Relaxed structures: Ca4Zn2N2BiSb

Shear strain was applied to Ca4Zn2N2BiSb between [001] and [110]. The strain is the decrease of the right angle between them, in hundredths of a radian. Indices refer to the conventional cell of the ordered crystal (P4/mmm). On the tetragonal axes of the simpler crystal in which Bi and Sb aren't told apart, [001] is of the type <001> and [110] is of the type <100>. Only the atoms relaxed in the strained cells.

Ca4Zn2N2BiSb (P4/mmm), relaxed in PBEsol (VASP):
{"group": "P4/mmm", "cell": {"a": 7.028, "c": 4.023}, "sites": [["Bi", "1c", 0.5, 0.5, 0], ["Ca", "4k", 0.2466, 0.2466, 0.5], ["N", "2e", 0, 0.5, 0.5], ["Sb", "1a", 0, 0, 0], ["Zn", "2f", 0, 0.5, 0]]}

Ca4Zn2N2BiSb (P4/mmm), relaxed in TM (VASP):
{"group": "P4/mmm", "cell": {"a": 7.056, "c": 4.045}, "sites": [["Bi", "1c", 0.5, 0.5, 0], ["Ca", "4k", 0.2464, 0.2464, 0.5], ["N", "2e", 0, 0.5, 0.5], ["Sb", "1a", 0, 0, 0], ["Zn", "2f", 0, 0.5, 0]]}

Ca4Zn2N2BiSb (P4/mmm), +1.5% shear strain between [001] and [110], relaxed in r2SCAN (VASP):
{"group": "C2/m", "cell": {"a": 10.06, "b": 10.06, "c": 4.044, "beta": 90.86}, "sites": [["Bi", "2b", 0, 0.5, 0], ["Ca", "4h", 0, 0.2467, 0.5], ["Ca", "4i", 0.2467, 0, 0.5], ["N", "4f", 0.25, 0.25, 0.5], ["Sb", "2a", 0, 0, 0], ["Zn", "4e", 0.25, 0.25, 0]]}

Ca4Zn2N2BiSb (P4/mmm), +1.5% shear strain between [001] and [110], relaxed in PBEsol (VASP):
{"group": "C2/m", "cell": {"a": 9.94, "b": 9.939, "c": 4.023, "beta": 90.86}, "sites": [["Bi", "2b", 0, 0.5, 0], ["Ca", "4h", 0, 0.2466, 0.5], ["Ca", "4i", 0.2466, 0, 0.4999], ["N", "4f", 0.25, 0.25, 0.5], ["Sb", "2a", 0, 0, 0], ["Zn", "4e", 0.25, 0.25, 0]]}

Ca4Zn2N2BiSb (P4/mmm), +1.5% shear strain between [001] and [110], relaxed in TM (VASP):
{"group": "C2/m", "cell": {"a": 9.982, "b": 9.981, "c": 4.044, "beta": 90.86}, "sites": [["Bi", "2b", 0, 0.5, 0], ["Ca", "4h", 0, 0.2464, 0.5], ["Ca", "4i", 0.2464, 0, 0.5006], ["N", "4f", 0.25, 0.25, 0.5], ["Sb", "2a", 0, 0, 0], ["Zn", "4e", 0.25, 0.25, 0]]}

Ca4Zn2N2BiSb (P4/mmm), +3% shear strain between [001] and [110], relaxed in r2SCAN (VASP):
{"group": "C2/m", "cell": {"a": 10.061, "b": 10.06, "c": 4.044, "beta": 91.72}, "sites": [["Bi", "2b", 0, 0.5, 0], ["Ca", "4h", 0, 0.2467, 0.5], ["Ca", "4i", 0.2468, 0, 0.5], ["N", "4f", 0.25, 0.25, 0.5], ["Sb", "2a", 0, 0, 0], ["Zn", "4e", 0.25, 0.25, 0]]}

Ca4Zn2N2BiSb (P4/mmm), +3% shear strain between [001] and [110], relaxed in PBEsol (VASP):
{"group": "C2/m", "cell": {"a": 9.941, "b": 9.939, "c": 4.023, "beta": 91.72}, "sites": [["Bi", "2b", 0, 0.5, 0], ["Ca", "4h", 0, 0.2466, 0.5], ["Ca", "4i", 0.2466, 0, 0.4999], ["N", "4f", 0.25, 0.25, 0.5], ["Sb", "2a", 0, 0, 0], ["Zn", "4e", 0.25, 0.25, 0]]}

Ca4Zn2N2BiSb (P4/mmm), +3% shear strain between [001] and [110], relaxed in TM (VASP):
{"group": "C2/m", "cell": {"a": 9.983, "b": 9.981, "c": 4.044, "beta": 91.72}, "sites": [["Bi", "2b", 0, 0.5, 0], ["Ca", "4h", 0, 0.2465, 0.5], ["Ca", "4i", 0.2463, 0, 0.5009], ["N", "4f", 0.25, 0.25, 0.5], ["Sb", "2a", 0, 0, 0], ["Zn", "4e", 0.25, 0.25, 0]]}

Ca4Zn2N2BiSb (P4/mmm), +4.5% shear strain between [001] and [110], relaxed in r2SCAN (VASP):
{"group": "C2/m", "cell": {"a": 10.063, "b": 10.06, "c": 4.045, "beta": 92.58}, "sites": [["Bi", "2b", 0, 0.5, 0], ["Ca", "4h", 0, 0.2467, 0.5], ["Ca", "4i", 0.2468, 0, 0.4999], ["N", "4f", 0.25, 0.25, 0.5], ["Sb", "2a", 0, 0, 0], ["Zn", "4e", 0.25, 0.25, 0]]}

Ca4Zn2N2BiSb (P4/mmm), +4.5% shear strain between [001] and [110], relaxed in PBEsol (VASP):
{"group": "C2/m", "cell": {"a": 9.942, "b": 9.939, "c": 4.024, "beta": 92.58}, "sites": [["Bi", "2b", 0, 0.5, 0], ["Ca", "4h", 0, 0.2466, 0.5], ["Ca", "4i", 0.2467, 0, 0.4998], ["N", "4f", 0.25, 0.25, 0.5], ["Sb", "2a", 0, 0, 0], ["Zn", "4e", 0.25, 0.25, 0]]}

Ca4Zn2N2BiSb (P4/mmm), +4.5% shear strain between [001] and [110], relaxed in TM (VASP):
{"group": "C2/m", "cell": {"a": 9.984, "b": 9.981, "c": 4.045, "beta": 92.58}, "sites": [["Bi", "2b", 0, 0.5, 0], ["Ca", "4h", 0, 0.2465, 0.5], ["Ca", "4i", 0.2463, 0, 0.5002], ["N", "4f", 0.25, 0.25, 0.5], ["Sb", "2a", 0, 0, 0], ["Zn", "4e", 0.25, 0.25, 0]]}
